Relaxed structures: Sb

A uniaxial stress strained pure Sb along [1-100]. Positive strain is tensile. The atoms and the rest of the lattice relaxed, so that the only stress is the imposed one.

Sb (R-3m), -0.75% uniaxial strain along [1-100], relaxed in PBE (VASP):
{"group": "C2/m", "cell": {"a": 7.524, "b": 4.388, "c": 4.574, "beta": 122.92}, "sites": [["Sb", "4i", 0.233, 0.5, 0.1998]]}

Sb (R-3m), -0.75% uniaxial strain along [1-100], relaxed in r2SCAN (VASP):
{"group": "C2/m", "cell": {"a": 7.47, "b": 4.357, "c": 4.581, "beta": 122.56}, "sites": [["Sb", "4i", 0.2317, 0.5, 0.196]]}

Sb (R-3m), -1.5% uniaxial strain along [1-100], relaxed in PBE (VASP):
{"group": "C2/m", "cell": {"a": 7.468, "b": 4.399, "c": 4.562, "beta": 122.41}, "sites": [["Sb", "4i", 0.2329, 0.5, 0.1998]]}

Sb (R-3m), -1.5% uniaxial strain along [1-100], relaxed in r2SCAN (VASP):
{"group": "C2/m", "cell": {"a": 7.413, "b": 4.369, "c": 4.569, "beta": 122.03}, "sites": [["Sb", "4i", 0.2314, 0.5, 0.1959]]}

Sb (R-3m), -2.25% uniaxial strain along [1-100], relaxed in PBE (VASP):
{"group": "C2/m", "cell": {"a": 7.411, "b": 4.41, "c": 4.55, "beta": 121.9}, "sites": [["Sb", "4i", 0.2327, 0.5, 0.1997]]}

Sb (R-3m), -2.25% uniaxial strain along [1-100], relaxed in LDA (GPAW):
{"group": "C2/m", "cell": {"a": 7.251, "b": 4.316, "c": 4.356, "beta": 122.73}, "sites": [["Sb", "4i", 0.2358, 0.5, 0.2094]]}

Sb (R-3m), -2.25% uniaxial strain along [1-100], relaxed in r2SCAN (VASP):
{"group": "C2/m", "cell": {"a": 7.357, "b": 4.379, "c": 4.557, "beta": 121.5}, "sites": [["Sb", "4i", 0.2312, 0.5, 0.1959]]}

Sb (R-3m), -2.25% uniaxial strain along [1-100], relaxed in WC (SIESTA):
{"group": "C2/m", "cell": {"a": 7.372, "b": 4.387, "c": 4.452, "beta": 122.53}, "sites": [["Sb", "4i", 0.2352, 0.5, 0.2074]]}

Sb (R-3m), -2.25% uniaxial strain along [1-100], other dimensions held, relaxed in PBE (VASP):
{"group": "C2/m", "cell": {"a": 7.411, "b": 4.377, "c": 4.558, "beta": 122.82}, "sites": [["Sb", "4i", 0.2351, 0.5, 0.2022]]}

Sb (R-3m), -2.25% uniaxial strain along [1-100], other dimensions held, relaxed in r2SCAN (VASP):
{"group": "C2/m", "cell": {"a": 7.357, "b": 4.345, "c": 4.565, "beta": 122.49}, "sites": [["Sb", "4i", 0.2338, 0.5, 0.1986]]}
